Computed properties of Ca6Pt5Ag (Cmmm)

The starting structure is a calculated one from the Alexandria database (agm006069667).

r2SCAN: meta-GGA DFT (our DFT code), gave the structure
PBEsol: plane-wave DFT (our DFT code), relaxed for itself
PET-OMat-S: machine-learned potential, relaxed for itself
HISS: hybrid DFT (our DFT code), at the r2SCAN geometry

Computing times, on virtual CPUs of a shared AMD EPYC server
Method | k-points | One run
r2SCAN (our DFT code) | 7×7×4 | 2.5 min on 1 CPU
r2SCAN (VASP) | 7×7×4 | not given
PBEsol (our DFT code) | 7×7×4 | 88 s on 1 CPU
HSE06 (our DFT code) | 7×7×4 | 75 s on 16 CPUs
HISS (our DFT code) | 7×7×4 | 82 s on 16 CPUs
PET-OMat-S | n/a | under 1 s on 1 CPU
One run is the wall time to compute the 12-atom cell from scratch, at fixed geometry with those k-points, plus any analysis of its bands, orbitals and charges, which differs between methods.

HISS tends to make a metal's bands too wide and its moments too large, so a GGA is often nearer to measurement. HISS is a doubly range-separated hybrid on PBE, with exact exchange only at middle range. The density of states is a broadened average over interpolated bands, and can be 20% or more from the value at the Fermi level itself.

The crystal is orthorhombic (Cmmm). Its primitive cell in fractional coordinates:
a, b, c = 7.802, 7.802, 7.04 Å; α, β, γ = 90°, 90°, 143.21°
Ca 0 0 0.2385
Ca 0 0 0.7615
Ca 0.6716 0.3284 0.2455
Ca 0.3284 0.6716 0.7545
Ca 0.3284 0.6716 0.2455
Ca 0.6716 0.3284 0.7545
Ag 0.5 0.5 0.5
Pt 0.5 0.5 0
Pt 0.8344 0.1656 0
Pt 0.1656 0.8344 0
Pt 0.84 0.16 0.5
Pt 0.16 0.84 0.5

At 0 K, PBEsol finds no imaginary vibration at the zone centre.

Property | Method and value
Formation energy (eV/atom) | r2SCAN gives −0.847, PBEsol gives −0.730, PET-OMat-S gives −0.785
Volume per atom (Å³) | r2SCAN gives 21.39, PBEsol gives 20.75, PET-OMat-S gives 22.01
Bulk modulus (GPa) | PBEsol gives 74, PET-OMat-S gives 64
Density of states within 0.4 eV of E_F (states/eV per atom) | r2SCAN gives 0.23, PBEsol gives 0.26, HISS gives 0.19
Shear modulus (GPa) | PBEsol gives 33, PET-OMat-S gives 19
Debye temperature from elasticity (K) | PBEsol gives 233, PET-OMat-S gives 181
Highest phonon at Γ (cm⁻¹) | PBEsol gives 264, PET-OMat-S gives 246

It has no band gap in r2SCAN. It has none in HSE06 or HISS either.